Relaxed structures: YScNi2Al4

In YScNi2Al4, every Y atom was replaced by Ca or La. Each began in the structure of YScNi2Al4, and the atoms and the lattice relaxed within its symmetry.

YScNi2Al4 (Amm2), relaxed in PBEsol:
{"group": "Amm2", "cell": {"a": 6.725, "b": 4.014, "c": 9.743}, "sites": [["Al", "4c", 0.203, 0, 0.7129], ["Al", "4c", 0.3066, 0, 0.4118], ["Ni", "2a", 0, 0, 0.2785], ["Ni", "2b", 0.5, 0, 0.8535], ["Sc", "2b", 0.5, 0, 0.1282], ["Y", "2a", 0, 0, 0.9992]]}

LaScNi2Al4 (Amm2), relaxed in PBEsol:
{"group": "Amm2", "cell": {"a": 6.942, "b": 4.083, "c": 9.726}, "sites": [["Al", "4c", 0.2101, 0, 0.7161], ["Al", "4c", 0.3134, 0, 0.408], ["La", "2a", 0, 0, 0.003], ["Ni", "2a", 0, 0, 0.2798], ["Ni", "2b", 0.5, 0, 0.8523], ["Sc", "2b", 0.5, 0, 0.1256]]}

CaScNi2Al4 (Amm2), held on the lattice of YScNi2Al4, relaxed in r2SCAN:
{"group": "Amm2", "cell": {"a": 6.748, "b": 4.024, "c": 9.853}, "sites": [["Al", "4c", 0.2018, 0, 0.7196], ["Al", "4c", 0.3083, 0, 0.406], ["Ca", "2a", 0, 0, 0.0031], ["Ni", "2a", 0, 0, 0.2775], ["Ni", "2b", 0.5, 0, 0.8532], ["Sc", "2b", 0.5, 0, 0.124]]}

CaScNi2Al4 (Amm2), held on the lattice of YScNi2Al4, relaxed in PBEsol:
{"group": "Amm2", "cell": {"a": 6.725, "b": 4.014, "c": 9.743}, "sites": [["Al", "4c", 0.2026, 0, 0.7165], ["Al", "4c", 0.3074, 0, 0.4093], ["Ca", "2a", 0, 0, 0.0015], ["Ni", "2a", 0, 0, 0.2771], ["Ni", "2b", 0.5, 0, 0.8532], ["Sc", "2b", 0.5, 0, 0.1254]]}
